Computed properties of TiCu3Ga4 (P4/mmm)

TiCu3Ga4 was derived from TiCu3Zn4 (P4/mmm) by replacing Zn by Ga.

The geometry is from r2SCAN (our DFT code, 500 eV cutoff) under symmetry constraints. Values from the hybrid HSE06 (our DFT code), PBEsol (our DFT code) and the machine-learned potential SevenNet-l3i5 follow a separate relaxation.

Computing times, on virtual CPUs of a shared AMD EPYC server
Method | k-points | One run
r2SCAN (our DFT code) | 9×9×6 | 49 s on 1 CPU
r2SCAN (GPAW) | 9×9×6 | not given
PBEsol (our DFT code) | 9×9×6 | 34 s on 1 CPU
r2SCAN (our DFT code, second run) | 9×9×6 | 33 s on 1 CPU
MS-PBEl (VASP) | 9×9×6 | not given
HSE06 (our DFT code) | 7×7×5 | 48 s on 4 CPUs
SevenNet-l3i5 | n/a | under 1 s on 1 CPU
One run is the wall time to compute the 8-atom cell from scratch, at fixed geometry with those k-points, plus any analysis of its bands, orbitals and charges, which differs between methods.

HSE06 tends to make a metal's bands too wide and its moments too large, so a GGA is often nearer to measurement. The density of states is a broadened average over interpolated bands, and can be 20% or more from the value at the Fermi level itself.

data_TiCu3Ga4
_symmetry_space_group_name_H-M 'P4/mmm'
_symmetry_Int_Tables_number 123
_cell_length_a 3.89
_cell_length_b 3.89
_cell_length_c 7.34
_cell_angle_alpha 90
_cell_angle_beta 90
_cell_angle_gamma 90
loop_
_atom_site_label
_atom_site_fract_x
_atom_site_fract_y
_atom_site_fract_z
Ti1 0 0 0
Cu1 0 0 0.5
Cu2 0.5 0.5 0
Cu3 0.5 0.5 0.5
Ga1 0 0.5 0.2569

Property | Method and value
Formation energy (eV/atom) | r2SCAN gives −0.152, HSE06 gives −0.184, PBEsol gives −0.182, SevenNet-l3i5 gives −0.164
Volume per atom (Å³) | r2SCAN gives 13.88, HSE06 gives 14.21, PBEsol gives 13.71, SevenNet-l3i5 gives 14.46
Bulk modulus (GPa) | PBEsol gives 125, SevenNet-l3i5 gives 111
Density of states at E_F (states/eV per atom) | r2SCAN gives 0.47, HSE06 gives 0.36, PBEsol gives 0.51
Shear modulus (GPa) | PBEsol gives 37, SevenNet-l3i5 gives 19
Debye temperature from elasticity (K) | PBEsol gives 305, SevenNet-l3i5 gives 223
Highest phonon at Γ (cm⁻¹) | HSE06 gives 269, PBEsol gives 261, SevenNet-l3i5 gives 221

It has no band gap in r2SCAN. It has none in HSE06 either.

At 0 K, PBEsol finds an imaginary vibration in a supercell of 144 atoms, which may only come from too few k-points, though HSE06 finds no imaginary vibration at the zone centre.